Relaxed structures: NiCuAl3

One point defect at a time was put into NiCuAl3: Cu-on-Al antisite (next to 6 Al, 3 Cu and 3 Ni); Ni vacancy; Cu-on-Ni antisite. The perfect cell has 30 atoms. Its lattice was held, and the atoms relaxed.

NiCuAl3 (P3m1), relaxed in r2SCAN (VASP):
{"group": "P3m1", "cell": {"a": 4.064, "c": 4.883}, "sites": [["Al", "1a", 0, 0, 0.9702], ["Al", "1b", "1/3", "2/3", 0.3621], ["Al", "1c", "2/3", "1/3", 0.654], ["Cu", "1c", "2/3", "1/3", 0.1535], ["Ni", "1b", "1/3", "2/3", 0.8602]]}

A neutral Cu-on-Al antisite (next to 6 Al, 3 Cu and 3 Ni) in NiCuAl3 (P3m1), 30-atom cell, relaxed in r2SCAN (VASP):
{"group": "P31m", "cell": {"a": 7.039, "c": 9.765}, "sites": [["Al", "1a", 0, 0, 0.4833], ["Al", "2b", "1/3", "2/3", 0.4862], ["Al", "2b", "1/3", "2/3", 0.9824], ["Al", "3c", 0, 0.3269, 0.178], ["Al", "3c", 0, 0.3404, 0.6813], ["Al", "3c", 0, 0.6631, 0.3265], ["Al", "3c", 0, 0.6814, 0.83], ["Cu", "1a", 0, 0, 0.9949], ["Cu", "3c", 0, 0.6646, 0.0771], ["Cu", "3c", 0, 0.6694, 0.577], ["Ni", "3c", 0, 0.3329, 0.4296], ["Ni", "3c", 0, 0.3396, 0.9287]]}

A neutral Cu-on-Al antisite (next to 6 Al, 3 Cu and 3 Ni) in NiCuAl3 (P3m1), 30-atom cell, relaxed in PBEsol (VASP):
{"group": "P31m", "cell": {"a": 7.037, "c": 9.769}, "sites": [["Al", "1a", 0, 0, 0.4832], ["Al", "2b", "1/3", "2/3", 0.4866], ["Al", "2b", "1/3", "2/3", 0.9818], ["Al", "3c", 0, 0.3255, 0.1781], ["Al", "3c", 0, 0.3422, 0.6816], ["Al", "3c", 0, 0.6622, 0.326], ["Al", "3c", 0, 0.6844, 0.8298], ["Cu", "1a", 0, 0, 0.9963], ["Cu", "3c", 0, 0.664, 0.0764], ["Cu", "3c", 0, 0.6701, 0.5765], ["Ni", "3c", 0, 0.3329, 0.4301], ["Ni", "3c", 0, 0.3396, 0.9294]]}

A neutral Ni vacancy in NiCuAl3 (P3m1), 30-atom cell, relaxed in r2SCAN (VASP):
{"group": "P31m", "cell": {"a": 7.039, "c": 9.765}, "sites": [["Al", "1a", 0, 0, 0.186], ["Al", "1a", 0, 0, 0.6711], ["Al", "2b", "1/3", "2/3", 0.1791], ["Al", "2b", "1/3", "2/3", 0.6817], ["Al", "3c", 0, 0.3319, 0.8265], ["Al", "3c", 0, 0.3427, 0.3269], ["Al", "3c", 0, 0.6668, 0.9841], ["Al", "3c", 0, 0.6802, 0.4896], ["Cu", "3c", 0, 0.333, 0.077], ["Cu", "3c", 0, 0.3388, 0.5765], ["Ni", "1a", 0, 0, 0.9295], ["Ni", "2b", "1/3", "2/3", 0.4296], ["Ni", "2b", "1/3", "2/3", 0.93]]}

A neutral Ni vacancy in NiCuAl3 (P3m1), 30-atom cell, relaxed in PBEsol (VASP):
{"group": "P31m", "cell": {"a": 7.037, "c": 9.769}, "sites": [["Al", "1a", 0, 0, 0.1874], ["Al", "1a", 0, 0, 0.6713], ["Al", "2b", "1/3", "2/3", 0.1794], ["Al", "2b", "1/3", "2/3", 0.682], ["Al", "3c", 0, 0.3316, 0.8262], ["Al", "3c", 0, 0.3434, 0.3265], ["Al", "3c", 0, 0.6668, 0.9848], ["Al", "3c", 0, 0.6821, 0.4887], ["Cu", "3c", 0, 0.3328, 0.0766], ["Cu", "3c", 0, 0.3401, 0.5761], ["Ni", "1a", 0, 0, 0.9301], ["Ni", "2b", "1/3", "2/3", 0.4304], ["Ni", "2b", "1/3", "2/3", 0.9305]]}

A neutral Cu-on-Ni antisite in NiCuAl3 (P3m1), 30-atom cell, relaxed in r2SCAN (VASP):
{"group": "P31m", "cell": {"a": 7.039, "c": 9.765}, "sites": [["Al", "1a", 0, 0, 0.1776], ["Al", "1a", 0, 0, 0.6843], ["Al", "2b", "1/3", "2/3", 0.1795], ["Al", "2b", "1/3", "2/3", 0.6809], ["Al", "3c", 0, 0.3337, 0.8267], ["Al", "3c", 0, 0.3395, 0.3256], ["Al", "3c", 0, 0.6616, 0.491], ["Al", "3c", 0, 0.6664, 0.9844], ["Cu", "1a", 0, 0, 0.428], ["Cu", "3c", 0, 0.33, 0.5769], ["Cu", "3c", 0, 0.3332, 0.0765], ["Ni", "1a", 0, 0, 0.93], ["Ni", "2b", "1/3", "2/3", 0.4288], ["Ni", "2b", "1/3", "2/3", 0.9291]]}

A neutral Cu-on-Ni antisite in NiCuAl3 (P3m1), 30-atom cell, relaxed in PBEsol (VASP):
{"group": "P31m", "cell": {"a": 7.037, "c": 9.769}, "sites": [["Al", "1a", 0, 0, 0.178], ["Al", "1a", 0, 0, 0.6847], ["Al", "2b", "1/3", "2/3", 0.1797], ["Al", "2b", "1/3", "2/3", 0.6811], ["Al", "3c", 0, 0.3338, 0.8263], ["Al", "3c", 0, 0.3395, 0.3252], ["Al", "3c", 0, 0.6617, 0.4912], ["Al", "3c", 0, 0.6664, 0.9847], ["Cu", "1a", 0, 0, 0.4287], ["Cu", "3c", 0, 0.3299, 0.5762], ["Cu", "3c", 0, 0.3332, 0.0759], ["Ni", "1a", 0, 0, 0.9306], ["Ni", "2b", "1/3", "2/3", 0.4295], ["Ni", "2b", "1/3", "2/3", 0.9296]]}
